Relaxed structures from a DFT study of Sc on B's site in BN (P63/mmc)

They can include metastable forms and reference structures, such as a clean host or a free molecule. Learned potentials proposed many of the starting structures, and made any amorphous part.

A periodic cell (B99N100Sc), relaxed in r2SCAN+rVV10:
200
Lattice="12.5026 0 0 6.2513 10.8276 0 0 0 13.0573" pbc="T T T"
Sc 12.518 1.437 0.599
B 6.25 3.612 1.643
N 6.251 5.054 1.629
B 5.002 5.775 1.644
B 7.499 5.775 1.642
N 3.79 0.715 1.739
N 6.251 0.72 1.658
N 8.712 0.717 1.73
N 11.137 0.657 1.73
B 5.015 1.445 1.684
B 7.487 1.446 1.68
B 9.965 1.428 1.742
N 2.503 2.89 1.706
N 5.003 2.89 1.655
N 7.497 2.891 1.65
N 9.997 2.891 1.691
N 12.502 3.021 1.734
B 3.75 3.61 1.671
B 8.75 3.611 1.663
B 11.248 3.65 1.744
N 3.754 5.055 1.656
N 8.747 5.056 1.651
N 11.237 5.091 1.732
N 13.766 5.092 1.739
B 9.993 5.787 1.681
B 12.501 5.79 1.718
B 15.01 5.788 1.687
N 5.001 7.216 1.654
N 7.501 7.216 1.652
N 10.004 7.22 1.66
N 12.502 7.228 1.668
N 15 7.221 1.664
B 6.251 7.942 1.668
B 8.758 7.928 1.682
B 11.253 7.941 1.666
B 13.75 7.942 1.668
B 16.246 7.928 1.685
N 6.251 9.382 1.701
N 8.777 9.354 1.736
N 11.26 9.38 1.666
N 13.745 9.381 1.667
N 16.227 9.354 1.736
B 10.015 10.099 1.718
B 12.502 10.105 1.665
B 14.989 10.1 1.716
B 17.468 10.084 1.749
N 1.364 0.657 1.769
B 2.537 1.426 1.765
B 13.754 3.651 1.754
B 7.536 10.083 1.762
B 1.247 0.724 4.901
B 3.75 0.723 4.916
B 6.251 0.723 4.917
B 8.753 0.723 4.913
B 11.255 0.724 4.9
N 2.5 1.444 4.916
N 5.001 1.445 4.92
N 7.501 1.445 4.918
N 10.002 1.444 4.912
N 12.502 1.444 4.922
B 2.5 2.888 4.912
B 5.001 2.888 4.914
B 7.502 2.888 4.912
B 10.003 2.888 4.908
B 12.503 2.885 4.901
N 3.751 3.61 4.917
N 6.251 3.61 4.913
N 8.751 3.61 4.913
N 11.252 3.61 4.913
N 13.753 3.61 4.915
B 3.751 5.053 4.914
B 6.251 5.054 4.91
B 8.752 5.053 4.911
B 11.252 5.052 4.913
B 13.753 5.052 4.914
N 5.001 5.775 4.914
N 7.501 5.775 4.912
N 10.002 5.775 4.918
N 12.502 5.775 4.92
N 15.003 5.775 4.92
B 5.001 7.219 4.913
B 7.501 7.219 4.912
B 10.002 7.219 4.916
B 12.502 7.218 4.917
B 15.003 7.219 4.917
N 6.251 7.941 4.915
N 8.751 7.941 4.919
N 11.252 7.941 4.919
N 13.753 7.941 4.919
N 16.253 7.941 4.919
B 6.251 9.386 4.91
B 8.751 9.385 4.915
B 11.252 9.385 4.918
B 13.753 9.385 4.917
B 16.254 9.385 4.913
N 7.501 10.106 4.915
N 10.002 10.106 4.922
N 12.502 10.107 4.92
N 15.003 10.106 4.92
N 17.503 10.106 4.913
N 1.25 0.722 8.127
N 3.751 0.722 8.141
N 8.752 0.722 8.14
N 11.252 0.722 8.126
B 2.502 1.444 8.125
B 5.002 1.444 8.146
B 7.501 1.444 8.146
B 10.001 1.444 8.124
B 12.503 1.444 8.11
N 2.501 2.888 8.132
N 10.002 2.888 8.131
N 12.503 2.888 8.126
B 3.752 3.61 8.142
B 8.751 3.61 8.141
B 11.251 3.61 8.124
B 13.754 3.61 8.124
N 11.252 5.053 8.14
N 13.753 5.053 8.141
B 10.002 5.775 8.145
B 12.503 5.775 8.141
B 15.004 5.775 8.146
B 6.251 7.939 8.141
B 8.752 7.94 8.146
B 16.253 7.94 8.146
N 6.252 9.384 8.132
N 8.752 9.384 8.141
N 16.253 9.384 8.141
B 7.502 10.104 8.125
B 10.003 10.106 8.142
B 15.003 10.106 8.141
B 17.503 10.104 8.124
N 6.252 0.722 8.155
N 5.001 2.888 8.152
N 7.502 2.888 8.151
B 6.251 3.61 8.152
N 3.751 5.053 8.152
N 6.252 5.053 8.158
N 8.752 5.053 8.151
B 5.001 5.775 8.152
B 7.501 5.775 8.152
N 5.001 7.218 8.151
N 7.502 7.218 8.151
N 10.002 7.218 8.154
N 12.503 7.219 8.155
N 15.003 7.218 8.154
B 11.252 7.94 8.152
B 13.753 7.94 8.152
N 11.253 9.384 8.156
N 13.753 9.384 8.155
B 12.503 10.106 8.153
B 1.272 0.71 11.229
B 11.232 0.71 11.229
B 12.503 2.912 11.229
N 2.502 1.444 11.305
N 10.001 1.444 11.301
N 12.503 1.444 11.255
B 2.508 2.892 11.328
B 9.996 2.891 11.326
N 11.252 3.611 11.302
N 13.754 3.611 11.303
B 6.252 9.376 11.327
N 7.503 10.105 11.305
N 17.503 10.105 11.303
B 3.759 0.719 11.38
B 6.252 0.721 11.43
B 8.745 0.719 11.377
N 5.002 1.443 11.416
N 7.502 1.443 11.415
B 5.003 2.887 11.416
B 7.501 2.887 11.415
N 3.751 3.609 11.392
N 6.252 3.609 11.427
N 8.753 3.609 11.39
B 3.752 5.054 11.416
B 6.252 5.053 11.43
B 8.752 5.054 11.415
B 11.252 5.061 11.377
B 13.754 5.061 11.378
N 5.001 5.775 11.428
N 7.503 5.775 11.428
N 10.003 5.775 11.415
N 12.503 5.775 11.399
N 15.003 5.775 11.416
B 5.001 7.218 11.416
B 7.503 7.218 11.416
B 10.004 7.219 11.43
B 12.503 7.221 11.432
B 15.002 7.219 11.43
N 6.252 7.941 11.391
N 8.753 7.941 11.417
N 11.253 7.941 11.436
N 13.753 7.941 11.436
N 16.253 7.941 11.416
B 8.759 9.38 11.38
B 11.255 9.383 11.433
B 13.752 9.383 11.432
B 16.248 9.38 11.378
N 10.003 10.106 11.401
N 12.503 10.106 11.436
N 15.003 10.106 11.399

A periodic cell (B99N100Sc, charge -1, atomic moments summing to 0.6 μB), relaxed in r2SCAN+rVV10:
200
Lattice="12.5026 0 0 6.2513 10.8276 0 0 0 13.0573" pbc="T T T"
N 11.141 0.659 1.232
B 9.971 1.415 1.388
B 17.462 10.096 1.387
N 8.71 0.715 1.489
N 9.999 2.884 1.522
B 11.253 3.649 1.534
N 11.235 5.093 1.529
N 6.245 9.386 1.522
N 8.776 9.353 1.53
N 16.224 9.354 1.485
B 7.534 10.09 1.54
B 14.989 10.099 1.519
N 1.363 0.652 1.642
N 3.787 0.716 1.564
N 6.251 0.719 1.613
B 2.525 1.424 1.6
B 5.012 1.443 1.605
B 7.489 1.443 1.581
N 2.503 2.891 1.629
N 5.003 2.889 1.629
N 7.497 2.889 1.607
N 12.497 3.024 1.626
B 3.746 3.608 1.629
B 6.25 3.611 1.631
B 8.754 3.604 1.589
B 13.747 3.643 1.592
N 3.752 5.056 1.624
N 6.25 5.054 1.641
N 8.746 5.053 1.612
N 13.764 5.09 1.558
B 5 5.776 1.627
B 7.498 5.776 1.627
B 9.992 5.786 1.579
B 12.5 5.788 1.562
B 15.007 5.787 1.598
N 4.999 7.217 1.599
N 7.498 7.217 1.609
N 10.001 7.22 1.595
N 12.5 7.228 1.598
N 14.998 7.222 1.606
B 6.247 7.948 1.584
B 8.756 7.93 1.578
B 11.25 7.941 1.598
B 13.748 7.942 1.601
B 16.244 7.932 1.571
N 11.258 9.38 1.601
N 13.743 9.38 1.592
B 10.011 10.1 1.566
B 12.5 10.105 1.605
Sc 12.345 1.36 2.672
B 11.242 0.715 4.818
B 6.253 0.723 4.907
B 8.751 0.729 4.948
N 5.003 1.445 4.923
N 7.496 1.447 4.928
B 5.004 2.889 4.922
B 7.5 2.888 4.925
N 3.755 3.611 4.95
N 6.251 3.611 4.91
B 3.754 5.054 4.923
B 6.253 5.053 4.906
B 8.752 5.054 4.92
B 11.254 5.052 4.944
N 5.003 5.773 4.911
N 7.503 5.775 4.909
N 10.004 5.775 4.915
N 12.505 5.775 4.932
N 15.006 5.775 4.925
B 5.002 7.216 4.926
B 7.503 7.217 4.92
B 10.004 7.219 4.898
B 12.505 7.219 4.897
B 15.005 7.218 4.908
N 8.754 7.941 4.914
N 11.253 7.941 4.892
N 13.754 7.94 4.896
N 16.253 7.933 4.93
B 8.752 9.385 4.943
B 11.255 9.385 4.897
B 13.758 9.387 4.894
B 16.259 9.379 4.948
N 10.004 10.107 4.931
N 12.503 10.106 4.896
N 15.004 10.106 4.917
B 3.758 0.722 4.96
N 2.512 1.448 5.045
N 9.982 1.455 4.994
B 2.511 2.893 5.015
B 9.991 2.882 4.994
N 8.747 3.614 4.952
N 11.254 3.609 5.005
N 13.763 3.616 5.045
B 13.757 5.058 4.961
N 6.254 7.933 4.952
B 6.242 9.376 4.994
N 7.503 10.106 5.005
N 17.503 10.082 4.995
B 1.268 0.723 5.079
N 12.52 1.454 5.051
B 12.513 2.901 5.08
N 1.256 0.724 8.193
N 3.757 0.724 8.186
N 6.257 0.724 8.166
N 8.757 0.724 8.165
N 11.258 0.724 8.176
B 2.506 1.445 8.196
B 5.007 1.446 8.177
B 7.508 1.445 8.165
B 10.008 1.445 8.164
B 12.506 1.444 8.19
N 2.506 2.889 8.198
N 5.007 2.89 8.177
N 7.507 2.89 8.166
N 10.008 2.89 8.176
N 12.508 2.889 8.193
B 3.756 3.611 8.185
B 6.257 3.611 8.169
B 8.758 3.611 8.17
B 11.257 3.611 8.186
B 13.758 3.611 8.196
N 3.756 5.055 8.176
N 6.257 5.055 8.167
N 8.758 5.055 8.169
N 11.258 5.056 8.179
N 13.758 5.055 8.186
B 5.007 5.777 8.169
B 7.508 5.777 8.167
B 10.008 5.777 8.171
B 12.508 5.777 8.178
B 15.008 5.777 8.177
N 5.007 7.221 8.166
N 7.508 7.22 8.169
N 10.008 7.221 8.167
N 12.508 7.221 8.166
N 15.009 7.22 8.165
B 6.257 7.943 8.17
B 8.758 7.942 8.172
B 11.258 7.942 8.166
B 13.759 7.942 8.163
B 16.259 7.944 8.164
N 6.257 9.386 8.177
N 8.758 9.386 8.18
N 11.258 9.386 8.166
N 13.758 9.386 8.159
N 16.259 9.386 8.164
B 7.506 10.107 8.186
B 10.008 10.107 8.178
B 12.508 10.107 8.163
B 15.009 10.108 8.162
B 17.509 10.109 8.166
B 1.248 0.725 11.432
B 3.751 0.723 11.428
B 6.253 0.723 11.411
B 8.756 0.724 11.391
B 11.257 0.724 11.416
N 2.502 1.444 11.431
N 5.003 1.445 11.419
N 7.503 1.445 11.397
N 10.003 1.445 11.38
N 12.505 1.444 11.399
B 2.501 2.887 11.438
B 5.003 2.888 11.427
B 7.504 2.888 11.41
B 10.005 2.886 11.406
B 12.504 2.883 11.432
N 3.753 3.61 11.429
N 6.253 3.61 11.418
N 8.753 3.61 11.405
N 11.254 3.609 11.414
N 13.755 3.609 11.43
B 3.753 5.053 11.425
B 6.253 5.053 11.421
B 8.754 5.053 11.414
B 11.254 5.051 11.418
B 13.755 5.051 11.426
N 5.003 5.775 11.415
N 7.503 5.775 11.415
N 10.004 5.775 11.409
N 12.504 5.775 11.412
N 15.005 5.775 11.416
B 5.003 7.219 11.405
B 7.503 7.219 11.412
B 10.003 7.218 11.413
B 12.505 7.218 11.412
B 15.006 7.218 11.406
N 6.253 7.94 11.4
N 8.753 7.94 11.408
N 11.254 7.941 11.409
N 13.755 7.941 11.403
N 16.255 7.94 11.392
B 6.253 9.386 11.402
B 8.752 9.386 11.418
B 11.254 9.385 11.414
B 13.756 9.385 11.401
B 16.257 9.386 11.387
N 7.503 10.106 11.412
N 10.004 10.106 11.414
N 12.504 10.106 11.406
N 15.005 10.106 11.384
N 17.506 10.105 11.378

A periodic cell (B99N100Sc, charge +1, atomic moments summing to 0.7 μB), relaxed in r2SCAN+rVV10:
200
Lattice="12.5026 0 0 6.2513 10.8276 0 0 0 13.0573" pbc="T T T"
N 3.787 0.713 1.541
N 8.713 0.72 1.519
B 9.95 1.442 1.493
N 2.504 2.885 1.548
N 9.98 2.897 1.507
B 11.216 3.645 1.481
B 13.772 3.63 1.482
N 11.234 5.077 1.524
N 13.76 5.07 1.507
B 12.5 5.782 1.535
N 8.775 9.359 1.546
N 16.235 9.368 1.508
B 14.99 10.099 1.534
B 17.483 10.091 1.507
N 6.25 0.719 1.598
N 11.139 0.685 1.579
B 2.54 1.421 1.564
B 5.014 1.444 1.577
B 7.48 1.449 1.574
N 5.001 2.89 1.605
N 7.489 2.893 1.603
N 12.486 3.004 1.579
B 3.755 3.611 1.58
B 6.244 3.615 1.616
B 8.732 3.618 1.57
N 3.752 5.055 1.592
N 6.246 5.057 1.628
N 8.74 5.059 1.604
B 5.001 5.779 1.608
B 7.491 5.781 1.619
B 9.984 5.787 1.582
B 15.011 5.782 1.564
N 5 7.221 1.599
N 7.497 7.221 1.616
N 10.002 7.218 1.602
N 12.503 7.216 1.584
N 15.001 7.218 1.586
B 6.25 7.944 1.6
B 8.755 7.931 1.585
B 11.252 7.937 1.594
B 13.752 7.937 1.581
B 16.249 7.933 1.565
N 6.252 9.393 1.586
N 11.261 9.375 1.601
N 13.748 9.377 1.583
B 7.538 10.09 1.575
B 10.017 10.095 1.563
B 12.502 10.102 1.592
N 1.358 0.669 1.682
Sc 12.49 1.421 2.833
B 6.251 0.72 4.902
N 5.001 1.443 4.92
N 7.502 1.443 4.914
B 5.003 2.886 4.923
B 7.5 2.887 4.919
N 3.749 3.608 4.945
N 6.251 3.608 4.903
N 8.753 3.608 4.941
B 3.751 5.054 4.918
B 6.251 5.053 4.903
B 8.752 5.055 4.918
N 5 5.775 4.901
N 7.502 5.775 4.902
N 10.003 5.774 4.911
N 12.503 5.774 4.926
N 15.002 5.774 4.909
B 5 7.218 4.92
B 7.503 7.218 4.923
B 10.004 7.22 4.902
B 12.503 7.222 4.895
B 15.001 7.22 4.897
N 6.251 7.942 4.949
N 8.753 7.941 4.92
N 11.253 7.94 4.889
N 13.753 7.94 4.887
N 16.253 7.941 4.913
B 11.255 9.383 4.901
B 13.75 9.383 4.897
N 10.002 10.106 4.942
N 12.503 10.105 4.891
N 15.003 10.106 4.932
B 3.759 0.718 4.974
B 8.743 0.718 4.964
B 2.51 2.891 5.035
B 9.993 2.892 5.026
N 11.253 3.609 5.042
N 13.752 3.609 5.046
B 11.252 5.062 4.957
B 13.754 5.062 4.957
B 6.253 9.374 5.039
B 8.76 9.379 4.974
B 16.246 9.379 4.963
N 2.502 1.443 5.069
N 10.002 1.443 5.052
N 7.503 10.105 5.069
N 17.503 10.106 5.055
B 1.277 0.707 5.18
B 11.228 0.708 5.175
N 12.503 1.443 5.172
B 12.503 2.915 5.166
N 1.251 0.722 8.219
N 3.751 0.722 8.195
N 6.252 0.722 8.174
N 8.752 0.722 8.191
N 11.253 0.722 8.215
B 2.503 1.444 8.216
B 5.002 1.444 8.185
B 7.501 1.444 8.183
B 10 1.444 8.213
B 12.503 1.443 8.234
N 2.501 2.887 8.205
N 5.002 2.887 8.178
N 7.502 2.887 8.178
N 10.002 2.887 8.204
N 12.503 2.887 8.216
B 3.752 3.61 8.19
B 6.252 3.609 8.176
B 8.751 3.61 8.19
B 11.251 3.611 8.213
B 13.755 3.611 8.213
N 3.751 5.053 8.175
N 6.252 5.053 8.17
N 8.752 5.053 8.179
N 11.253 5.053 8.191
N 13.753 5.053 8.189
B 5.002 5.774 8.175
B 7.502 5.774 8.177
B 10.002 5.775 8.184
B 12.503 5.775 8.187
B 15.004 5.775 8.18
N 5.001 7.218 8.176
N 7.502 7.218 8.18
N 10.002 7.218 8.175
N 12.503 7.218 8.169
N 15.004 7.218 8.169
B 6.252 7.938 8.191
B 8.752 7.939 8.187
B 11.252 7.94 8.174
B 13.753 7.94 8.171
B 16.254 7.939 8.181
N 6.252 9.383 8.207
N 8.752 9.383 8.196
N 11.253 9.384 8.173
N 13.753 9.384 8.169
N 16.254 9.383 8.189
B 7.503 10.103 8.217
B 10.003 10.105 8.193
B 12.503 10.105 8.174
B 15.003 10.105 8.187
B 17.503 10.103 8.214
B 1.25 0.722 11.429
B 3.752 0.721 11.419
B 6.253 0.722 11.411
B 8.753 0.722 11.411
B 11.257 0.722 11.423
N 2.502 1.443 11.424
N 5.003 1.443 11.414
N 7.503 1.443 11.411
N 10.004 1.443 11.421
N 12.504 1.443 11.414
B 2.502 2.886 11.418
B 5.002 2.887 11.413
B 7.503 2.887 11.414
B 10.003 2.887 11.419
B 12.504 2.884 11.422
N 3.752 3.608 11.413
N 6.253 3.608 11.417
N 8.753 3.609 11.417
N 11.254 3.608 11.426
N 13.754 3.608 11.421
B 3.752 5.052 11.408
B 6.253 5.052 11.416
B 8.753 5.052 11.418
B 11.253 5.052 11.419
B 13.755 5.052 11.409
N 5.002 5.774 11.414
N 7.503 5.774 11.422
N 10.003 5.774 11.42
N 12.504 5.774 11.412
N 15.004 5.774 11.405
B 5.003 7.218 11.412
B 7.503 7.218 11.421
B 10.003 7.218 11.418
B 12.504 7.218 11.409
B 15.005 7.218 11.403
N 6.253 7.939 11.421
N 8.753 7.939 11.421
N 11.254 7.939 11.418
N 13.754 7.939 11.407
N 16.255 7.939 11.405
B 6.253 9.384 11.422
B 8.753 9.384 11.423
B 11.253 9.384 11.415
B 13.754 9.383 11.407
B 16.256 9.383 11.409
N 7.503 10.105 11.428
N 10.004 10.105 11.418
N 12.504 10.105 11.413
N 15.005 10.105 11.407
N 17.505 10.105 11.42

A periodic cell (B47N48Sc), relaxed in r2SCAN+rVV10:
96
Lattice="3.7508 -6.4965 6.5286 -7.5016 0 6.5286 -5.001 -8.662 0" pbc="T T T"
B -3.708 -9.413 1.506
N -6.373 -8.003 1.526
N -3.624 -8.013 1.491
B -2.454 -7.24 1.512
N -5.007 -5.639 1.532
B -3.751 -5.016 1.52
N -3.746 -3.579 1.529
N -2.525 -1.463 1.522
B -1.282 -0.74 1.513
N -2.497 -5.777 1.569
B -1.251 -5.054 1.612
N -1.247 -3.611 1.603
B -2.501 -2.887 1.551
B 0.002 -2.885 1.606
N 0.004 -1.445 1.56
Sc -4.981 -7.235 2.668
B -3.747 -12.275 4.901
N -5 -11.55 4.921
N -2.5 -11.548 4.895
B -7.508 -10.109 4.934
B -2.495 -10.111 4.928
N -8.75 -9.384 4.907
N -1.252 -9.382 4.9
B -8.76 -7.942 4.929
B -1.244 -7.942 4.923
N -0.001 -7.219 4.884
B 0.005 -5.775 4.896
N -1.25 -5.054 4.918
N 1.252 -5.054 4.883
B -6.253 -3.602 4.93
B -3.751 -3.603 4.937
B -1.249 -3.61 4.916
N -5 -2.889 4.91
N -2.5 -2.888 4.916
B -5.002 -1.443 4.89
B -5.002 -10.115 4.981
N -6.251 -9.384 5.001
N -3.753 -9.383 4.996
N -7.502 -7.216 4.998
N -2.502 -7.217 4.998
B -7.512 -5.769 4.979
B -2.493 -5.77 4.98
N -6.253 -5.052 5.004
N -3.751 -5.053 5.003
B -6.275 -7.952 5.082
B -3.731 -7.952 5.084
N -5.003 -7.217 5.063
B -5.003 -5.749 5.085
B -3.794 -13.729 8.056
N -3.756 -12.268 8.111
B -2.509 -11.505 8.063
N -9.968 -10.145 8.069
N -2.521 -10.063 8.084
B -8.733 -9.395 8.104
B -1.256 -9.37 8.09
N -8.701 -7.951 8.078
N -1.263 -7.932 8.128
B -0.014 -7.219 8.083
N -0.048 -5.778 8.072
B -1.273 -5.051 8.141
B -4.987 -2.907 8.142
N -6.254 -12.27 8.165
B -7.498 -11.554 8.174
B -5 -11.551 8.154
N -7.489 -10.114 8.164
N -5.003 -10.104 8.174
B -6.246 -9.387 8.183
B -3.763 -9.366 8.154
N -6.236 -7.942 8.184
N -3.757 -7.927 8.183
B -7.479 -7.22 8.153
B -4.999 -7.211 8.204
B -2.506 -7.214 8.17
N -7.498 -5.776 8.172
N -5.007 -5.772 8.196
N -2.515 -5.775 8.178
B -3.755 -5.057 8.196
B -6.256 -5.05 8.189
N -6.249 -3.612 8.164
N -3.743 -3.622 8.177
B -7.504 -14.436 11.417
N -8.749 -13.715 11.395
N -6.25 -13.715 11.421
B -8.751 -12.276 11.419
B -6.255 -12.272 11.422
N -7.501 -11.548 11.407
N -5.002 -11.548 11.441
B -7.501 -10.107 11.408
B -5.002 -10.103 11.417
N -6.252 -9.383 11.397
N -3.75 -9.384 11.418
B -6.248 -7.939 11.402
B -3.749 -7.938 11.406
N -4.999 -7.22 11.398
N -2.497 -7.22 11.404
B -4.995 -5.774 11.415

A periodic cell (B47N48Sc, charge +1, net moment 1 μB), relaxed in HSE06:
96
Lattice="3.7508 -6.4965 6.5286 -7.5016 0 6.5286 -5.001 -8.662 0" pbc="T T T"
N -2.482 -5.773 1.517
B -3.704 -5.026 1.462
N -3.747 -3.598 1.502
B -2.494 -2.884 1.527
N -2.523 -1.457 1.499
B -1.278 -0.732 1.517
B -3.711 -9.399 1.56
N -6.372 -7.977 1.576
N -3.627 -7.987 1.644
B -2.443 -7.237 1.551
N -5.012 -5.632 1.59
B -1.233 -5.045 1.57
N -1.246 -3.603 1.569
B 0.005 -2.878 1.594
N 0.002 -1.429 1.582
Sc -5.022 -7.299 2.81
B -3.75 -12.273 4.885
N -5.002 -11.547 4.91
N -2.5 -11.548 4.888
B -7.511 -10.107 4.928
B -2.492 -10.11 4.921
N -8.751 -9.382 4.898
N -1.249 -9.383 4.894
B -8.762 -7.942 4.923
B -1.24 -7.943 4.918
N 0 -7.218 4.87
B 0.003 -5.775 4.88
N -1.251 -5.051 4.904
N 1.249 -5.051 4.866
B -6.253 -3.598 4.91
B -3.752 -3.599 4.921
B -1.252 -3.607 4.902
N -5.001 -2.886 4.89
N -2.502 -2.885 4.899
B -5.005 -1.44 4.877
B -5.001 -10.114 4.983
N -6.252 -9.381 5.002
N -3.75 -9.382 5.003
N -7.502 -7.217 5
N -2.498 -7.217 5.005
B -7.511 -5.769 4.97
B -2.492 -5.769 4.976
N -6.25 -5.052 4.981
N -3.751 -5.052 4.986
B -6.279 -7.952 5.113
B -3.722 -7.953 5.109
N -5.001 -7.219 5.091
B -5.001 -5.745 5.092
B -3.814 -13.732 8.038
N -3.78 -12.27 8.038
B -2.563 -11.514 8.003
N -6.266 -12.278 8.143
B -5.027 -11.548 8.113
N -9.975 -10.13 8.077
N -2.524 -10.088 8.071
B -8.734 -9.392 8.11
B -3.773 -9.371 8.146
B -1.259 -9.382 8.066
N -1.265 -7.951 8.102
N -8.703 -7.947 8.086
B -7.477 -7.216 8.141
B -0.019 -7.227 8.06
N -0.052 -5.785 8.053
B -1.281 -5.057 8.119
B -4.99 -2.898 8.133
B -7.506 -11.553 8.162
N -7.494 -10.113 8.157
N -5.008 -10.107 8.156
B -6.253 -9.385 8.172
N -6.238 -7.941 8.171
N -3.759 -7.935 8.173
B -5.002 -7.211 8.194
B -2.509 -7.221 8.153
N -7.493 -5.772 8.15
N -5.008 -5.771 8.185
N -2.52 -5.783 8.163
B -3.759 -5.056 8.184
B -6.253 -5.043 8.174
N -6.25 -3.603 8.151
N -3.748 -3.62 8.166
B -7.505 -14.436 11.391
N -8.751 -13.714 11.376
N -6.251 -13.715 11.407
B -8.75 -12.275 11.389
B -6.252 -12.273 11.404
N -7.5 -11.55 11.395
N -4.999 -11.549 11.422
B -7.498 -10.107 11.39
B -5 -10.103 11.396
N -6.249 -9.384 11.378
N -3.749 -9.383 11.397
B -6.248 -7.94 11.382
B -3.751 -7.937 11.385
N -5 -7.217 11.38
N -2.499 -7.218 11.388
B -4.999 -5.773 11.388

A periodic cell (B47N48Sc), relaxed in HSE06:
96
Lattice="3.7508 -6.4965 6.5286 -7.5016 0 6.5286 -5.001 -8.662 0" pbc="T T T"
B -3.703 -9.418 1.738
N -6.382 -8.007 1.703
N -3.611 -8.021 1.746
B -2.446 -7.243 1.743
N -2.498 -5.778 1.693
N -5.009 -5.628 1.707
B -1.252 -5.055 1.657
B -3.752 -5.012 1.735
N -3.747 -3.577 1.731
N -1.249 -3.61 1.66
B -2.503 -2.886 1.707
B 0 -2.885 1.652
N -2.527 -1.464 1.726
N 0.003 -1.445 1.685
B -1.286 -0.741 1.728
B -3.757 -12.268 4.825
N -2.501 -11.549 4.808
N 1.25 -5.054 4.806
N -4.999 -11.551 4.882
B -7.497 -10.108 4.908
B -5.001 -10.104 4.894
B -2.504 -10.097 4.864
N -8.75 -9.385 4.891
N -6.249 -9.385 4.909
N -3.75 -9.384 4.896
N -1.251 -9.383 4.884
B -8.742 -7.944 4.865
B -6.247 -7.939 4.897
B -3.755 -7.937 4.898
B -1.255 -7.938 4.897
N -7.501 -7.218 4.893
N -5.001 -7.218 4.92
N -2.501 -7.218 4.911
N 0 -7.218 4.883
B -7.499 -5.776 4.889
B -5.001 -5.778 4.903
B -2.503 -5.776 4.911
B -0.009 -5.777 4.866
N -6.252 -5.052 4.906
N -3.75 -5.053 4.919
N -1.249 -5.053 4.902
B -6.25 -3.612 4.895
B -3.749 -3.612 4.916
B -1.251 -3.61 4.902
N -5.001 -2.888 4.907
N -2.499 -2.888 4.92
B -4.992 -1.45 4.873
Sc -1.227 -13.726 7.142
B -7.495 -11.554 8.145
B -6.243 -9.386 8.15
N -6.234 -7.943 8.148
N -3.759 -7.925 8.148
B -5 -7.211 8.133
N -5.008 -5.771 8.135
N -2.518 -5.776 8.148
B -3.758 -5.058 8.128
B -6.257 -5.05 8.141
N -3.741 -3.623 8.146
B -3.799 -13.73 8.243
N -6.253 -12.273 8.151
N -3.758 -12.267 8.202
B -5 -11.549 8.167
B -2.511 -11.499 8.249
N -9.964 -10.149 8.237
N -7.486 -10.115 8.159
N -5.001 -10.103 8.157
N -2.524 -10.06 8.24
B -8.729 -9.396 8.214
B -3.763 -9.362 8.179
B -1.257 -9.37 8.232
N -8.695 -7.953 8.242
N -1.264 -7.932 8.193
B -7.474 -7.22 8.18
B -2.508 -7.216 8.156
B -0.016 -7.22 8.227
N -7.498 -5.776 8.161
N -0.051 -5.778 8.23
B -1.275 -5.053 8.171
N -6.249 -3.612 8.155
B -4.987 -2.909 8.172
B -7.479 -14.45 11.267
N -8.751 -13.715 11.307
N -6.25 -13.715 11.339
B -8.753 -12.246 11.268
N -7.502 -11.548 11.335
N -5.002 -7.219 11.334
N -2.499 -7.219 11.34
B -5.024 -5.787 11.267
B -6.246 -12.268 11.351
N -5.003 -11.549 11.401
B -7.504 -10.098 11.389
B -5.002 -10.106 11.406
N -6.253 -9.383 11.406
N -3.752 -9.383 11.405
B -6.259 -7.943 11.389
B -3.751 -7.948 11.353

A periodic cell (B47N48Sc, charge -1, net moment 1 μB), relaxed in HSE06:
96
Lattice="3.7508 -6.4965 6.5286 -7.5016 0 6.5286 -5.001 -8.662 0" pbc="T T T"
B -1.291 -0.729 1.414
N -2.528 -1.463 1.496
N -0.001 -1.439 1.538
B -3.705 -9.408 1.56
B -2.462 -7.241 1.612
N -2.497 -5.774 1.633
B -1.254 -5.052 1.624
B -3.76 -5.021 1.604
N -3.748 -3.581 1.558
N -1.25 -3.606 1.597
B -2.506 -2.884 1.555
B -0.002 -2.877 1.594
N -3.619 -8.02 1.664
N -5.014 -5.632 1.651
Sc -5.139 -7.298 2.673
B -6.262 -7.947 4.784
B -3.749 -12.273 4.895
N -4.999 -11.556 4.925
N -2.501 -11.547 4.89
B -7.495 -10.107 4.935
B -2.501 -10.105 4.918
N -8.751 -9.383 4.9
N -1.25 -9.382 4.899
B -8.755 -7.932 4.929
B -1.241 -7.94 4.922
N 0.005 -7.218 4.875
B 0.006 -5.774 4.884
N -1.244 -5.053 4.916
N 1.252 -5.053 4.864
B -6.249 -3.608 4.92
B -3.746 -3.604 4.948
B -1.249 -3.61 4.922
N -4.999 -2.888 4.914
N -2.499 -2.891 4.932
B -4.997 -1.439 4.893
B -5.011 -10.114 4.961
N -6.251 -9.407 4.963
N -3.752 -9.38 4.962
B -3.731 -7.938 5.031
N -7.522 -7.205 4.956
N -4.981 -7.207 5.001
N -2.487 -7.213 4.999
B -7.514 -5.779 4.963
B -4.99 -5.76 5.039
B -2.49 -5.769 4.979
N -6.249 -5.053 4.971
N -3.741 -5.047 5.01
N -2.626 -14.498 7.806
B -3.793 -13.739 7.949
N -0.051 -5.779 8.039
N -3.756 -12.271 8.078
B -4.998 -11.553 8.136
B -2.505 -11.501 8.09
N -9.966 -10.146 8.08
N -2.525 -10.059 8.082
B -8.733 -9.393 8.115
B -3.764 -9.362 8.135
B -1.257 -9.371 8.097
N -8.703 -7.949 8.108
N -1.265 -7.933 8.118
B -7.479 -7.22 8.142
B -0.016 -7.219 8.059
B -1.273 -5.054 8.131
B -4.986 -2.906 8.136
N -6.253 -12.273 8.155
B -7.495 -11.553 8.166
N -7.488 -10.114 8.159
N -5.001 -10.105 8.161
B -6.244 -9.386 8.161
N -6.237 -7.941 8.171
N -3.76 -7.924 8.166
B -5.003 -7.209 8.18
B -2.507 -7.214 8.156
N -7.498 -5.774 8.166
N -5.01 -5.769 8.184
N -2.518 -5.776 8.176
B -3.758 -5.057 8.187
B -6.259 -5.046 8.177
N -6.25 -3.607 8.159
N -3.741 -3.623 8.173
B -7.505 -14.433 11.422
N -8.752 -13.713 11.391
N -6.258 -13.711 11.44
B -8.753 -12.274 11.419
B -6.256 -12.27 11.439
N -7.505 -11.546 11.415
B -7.502 -10.106 11.412
B -5.002 -10.104 11.419
N -6.251 -9.382 11.395
N -3.749 -9.385 11.412
B -6.246 -7.939 11.389
B -3.747 -7.939 11.398
N -4.997 -7.22 11.378
N -2.499 -7.217 11.405
B -4.997 -5.773 11.409
N -5.007 -11.544 11.454
